Relaxed structures: KAuI4O12

The amount of Sn in KAuI4O12 was varied, by putting it in place of one I atom (site 3 of 4) in cells of 54, 36 and 18 atoms. In each cell the atoms and the lattice relaxed.

KAuI4O12 (P1), relaxed in r2SCAN (our DFT code):
18
Lattice="5.7448 0.0066 0.0099 -2.7438 6.7172 -0.0184 -0.5228 -2.4956 7.7428" pbc="T T T"
K 0.003 0.002 0.012
O 1.886 2.078 0.416
O -0.977 2.416 0.888
I -0.036 3.876 1.375
O 3.606 -0.201 1.817
O -1.631 4.759 1.92
I 2.948 1.2 2.717
O 1.173 0.594 2.975
O 0.589 3.418 2.998
Au -1.711 5.488 3.76
O 3.577 0.813 4.371
O -1.974 3.671 4.535
I -0.468 2.871 5.404
O 0.748 -0.446 5.58
O 0.282 4.394 5.997
I 2.169 0.179 6.652
O 1.52 1.858 6.714
O -1.414 2.37 6.855

KAuI4O12 (P1), relaxed in PBEsol (our DFT code):
18
Lattice="5.7327 -0.0483 0.0636 -2.8023 6.6196 -0.0127 -0.4254 -2.409 7.5635" pbc="T T T"
O 1.884 2.136 0.509
O -0.974 2.325 0.927
I -0.043 3.834 1.353
O 3.574 -0.231 1.736
O -1.678 4.697 1.868
I 2.971 1.199 2.658
O 1.174 0.62 2.958
O 0.577 3.427 3.017
Au -1.749 5.407 3.704
O 3.622 0.745 4.318
O -1.996 3.584 4.446
I -0.428 2.803 5.266
O 0.793 -0.464 5.526
O 0.259 4.345 5.924
I 2.269 0.232 6.502
O 1.571 1.911 6.482
O -1.375 2.228 6.734
K -0.376 -2.393 7.532

KAuI4O12 (P1), relaxed in SG4 (VASP):
18
Lattice="5.8058 -0.0712 0.1144 -2.8642 6.6467 -0.0083 -0.3535 -2.3798 7.5404" pbc="T T T"
O 1.921 2.207 0.536
O -0.951 2.313 1.012
I -0.052 3.851 1.383
O 3.597 -0.219 1.73
O -1.688 4.709 1.889
I 3.012 1.205 2.665
O 1.219 0.622 2.967
O 0.587 3.502 3.051
Au -1.742 5.433 3.725
O 3.659 0.728 4.32
O -1.978 3.608 4.476
I -0.399 2.828 5.263
O 0.877 -0.457 5.545
O 0.271 4.355 5.952
O 1.646 1.957 6.416
I 2.352 0.287 6.48
O -1.34 2.206 6.722
K -0.294 -2.366 7.5

Sn substituting for I (site 3 of 4) in KAuI4O12 (P1), 8.33% Sn, spin-polarized, relaxed in r2SCAN (our DFT code):
54
Lattice="3.0292 -4.2755 -7.559 -5.4629 2.4452 -7.8237 8.5342 6.4471 0.4097" pbc="T T T"
I 3.232 1.964 -13.687
O 1.548 2.71 -13.193
I 0.516 -0.638 -12.663
O -1.259 -1.231 -12.533
O 3.837 1.588 -12.022
Au 1.486 3.466 -11.365
Au 7.17 3.403 -11.286
O 1.045 -1.229 -10.951
O 3.95 5.366 -10.896
O 1.264 1.586 -10.641
O 7.077 1.64 -10.393
I -2.543 1.04 -9.945
I 2.724 0.689 -9.843
O 6.836 4.228 -9.548
O 1.338 4.275 -9.545
O -0.876 0.399 -9.28
O -2.123 2.639 -9.236
Sn -0.051 -1.51 -9.097
O 9.283 2.703 -8.912
O 3.204 2.059 -8.813
I 2.84 5.052 -8.691
O 2.209 6.736 -8.736
O 1.68 -0.24 -8.569
O 4.934 -0.016 -8.6
O 4.983 6.706 -8.251
O 7.803 0.437 -8.14
K -5.309 2.393 -7.718
K 5.9 2.323 -7.551
K 0.401 2.383 -7.566
O 4.97 -2.148 -6.952
O 2.165 4.646 -7.05
O 7.89 4.706 -6.824
O -0.627 4.709 -6.605
O 2.265 -2.084 -6.2
O 5.178 4.442 -6.218
I 3.04 -0.47 -6.048
O -1.799 2.274 -5.985
I 6.088 5.987 -5.992
O 3.736 2.149 -5.815
O 9.31 2.093 -5.665
O 1.417 0.385 -5.563
O 4.414 6.846 -5.521
I 3.235 3.56 -4.834
I 8.749 3.488 -4.683
O 3.877 -0.613 -4.455
O 1.442 2.976 -4.509
O 6.985 2.837 -4.333
O 6.742 5.788 -4.313
Au 1.349 1.133 -3.734
O 3.907 3.054 -3.223
O 1.208 -0.665 -2.973
I 5.668 5.369 -2.007
O 1.141 1.905 -1.915
I 2.64 2.618 -1.014

Sn substituting for I (site 3 of 4) in KAuI4O12 (P1), 12.5% Sn, spin-polarized, relaxed in r2SCAN (our DFT code):
36
Lattice="3.0627 6.6198 0.2789 2.9356 -4.3037 -7.4834 -5.5484 2.2103 -7.7081" pbc="T T T"
O -1.417 -1.431 -12.241
O -1.704 1.548 -12.014
Au 1.42 3.291 -11.314
O -1.715 5.369 -10.852
O 0.891 -1.566 -10.626
O 1.396 1.446 -10.554
I -2.682 0.839 -9.841
I 2.994 0.954 -9.628
O 0.96 3.96 -9.535
O -1.004 0.042 -9.316
Sn -0.43 -1.942 -9.077
O -2.191 2.35 -9.014
O 3.491 2.583 -8.956
I -2.758 4.984 -8.673
O -0.6 6.607 -8.289
O 2.047 0.297 -8.237
K -5.357 2.267 -7.724
K 0.196 2.179 -7.5
O -3.44 4.504 -7.028
O 2.392 4.645 -6.887
O -0.473 4.465 -6.261
O 2.283 -1.999 -6.24
I 0.434 6.004 -6.058
I 3.084 -0.424 -5.956
O -1.851 2.102 -5.754
O 3.869 2.227 -5.713
O -1.176 6.957 -5.68
O 1.452 0.394 -5.43
I -2.557 3.435 -4.835
I 3.245 3.651 -4.816
O 1.474 3.016 -4.533
O 1.086 5.857 -4.371
Au 1.403 1.236 -3.643
O 1.173 -0.531 -2.814
O 1.249 2.114 -1.854
O 2.116 4.452 -0.916

Sn substituting for I (site 3 of 4) in KAuI4O12 (P1), 12.5% Sn, spin-polarized, relaxed in PBEsol (our DFT code):
36
Lattice="3.096 6.5316 0.3308 2.921 -4.2901 -7.326 -5.5919 2.1045 -7.5171" pbc="T T T"
O -1.518 -1.444 -11.93
O -1.727 1.377 -11.692
Au 1.392 3.203 -10.963
O 0.89 -1.591 -10.423
O -1.881 5.144 -10.431
O 1.353 1.358 -10.229
I -2.65 0.734 -9.611
I 3.02 0.821 -9.409
O 0.975 3.884 -9.185
Sn -0.373 -1.998 -8.866
O -1.004 -0.029 -8.858
O -2.171 2.283 -8.819
O 3.526 2.441 -8.677
I -2.725 4.853 -8.529
O 2.086 0.132 -7.977
O -0.616 6.433 -7.993
K -5.403 2.162 -7.597
K 0.203 2.051 -7.294
O -3.525 4.443 -6.775
O 2.459 4.428 -6.584
O 2.251 -2.059 -6.136
O -0.525 4.331 -6.03
I 3.13 -0.499 -5.885
I 0.363 5.906 -5.868
O -1.99 2.038 -5.742
O 3.938 2.15 -5.498
O -1.252 6.841 -5.485
O 1.478 0.341 -5.35
I -2.627 3.424 -4.816
I 3.242 3.622 -4.734
O 1.466 2.96 -4.474
O 1.052 5.79 -4.162
Au 1.427 1.184 -3.583
O 1.226 -0.578 -2.76
O 1.266 2.058 -1.8
O 2.128 4.427 -0.929

Sn substituting for I (site 3 of 4) in KAuI4O12 (P1), 25% Sn, relaxed in r2SCAN (our DFT code):
18
Lattice="6.2535 0.521 -0.9327 -2.3698 6.3166 0.5197 -2.0248 -2.3804 6.8588" pbc="T T T"
O 2.455 2.094 0.369
O -1.018 2.282 0.773
I 0.016 3.7 1.341
O 3.488 -0.354 1.491
O -1.503 4.72 1.532
O 0.956 0.898 1.945
I 2.807 1.175 2.153
Au 0.315 -0.82 2.775
O 0.236 3.322 3.198
O 2.672 0.507 3.984
O -2.474 3.73 4.095
O -0.278 0.071 4.414
I -0.852 2.908 4.981
Sn 1.397 0.288 5.56
O 0.76 2.253 5.763
O -0.449 4.485 5.788
K -1.625 -1.942 5.865
O -2.058 2.217 6.245

Sn substituting for I (site 3 of 4) in KAuI4O12 (P1), 25% Sn, relaxed in PBEsol (our DFT code):
18
Lattice="6.2493 0.477 -0.845 -2.4053 6.2147 0.464 -1.9077 -2.3502 6.8942" pbc="T T T"
O 2.394 2.088 0.385
O -1.006 2.193 0.697
I 0.02 3.632 1.312
O -1.58 4.556 1.572
O 1.069 5.785 1.947
O 0.957 0.849 1.969
I 2.826 1.139 2.147
Au 0.36 -0.841 2.855
O 0.247 3.214 3.226
O 2.763 0.571 4.009
O -2.439 3.618 4.152
O -0.201 0.086 4.485
I -0.753 2.822 4.978
Sn 1.513 0.292 5.615
O 0.887 2.254 5.806
O -0.358 4.429 5.773
K -1.505 -1.945 5.95
O -1.963 2.178 6.348

Sn substituting for I (site 3 of 4) in KAuI4O12 (P1), 25% Sn, relaxed in SG4 (VASP):
18
Lattice="6.3396 0.4705 -0.859 -2.4391 6.1874 0.5024 -1.9526 -2.3047 6.9012" pbc="T T T"
O 2.456 2.039 0.366
O -1.04 2.197 0.71
I -0.008 3.624 1.338
O -1.599 4.55 1.605
O 0.985 0.88 1.963
O 1.03 5.72 2.013
I 2.857 1.138 2.128
Au 0.383 -0.812 2.855
O 0.189 3.194 3.281
O 2.779 0.63 4.009
O -2.455 3.619 4.199
O -0.192 0.115 4.485
I -0.767 2.831 5.007
Sn 1.53 0.319 5.609
O 0.872 2.269 5.832
O -0.366 4.437 5.794
K -1.548 -1.896 5.932
O -1.983 2.204 6.415
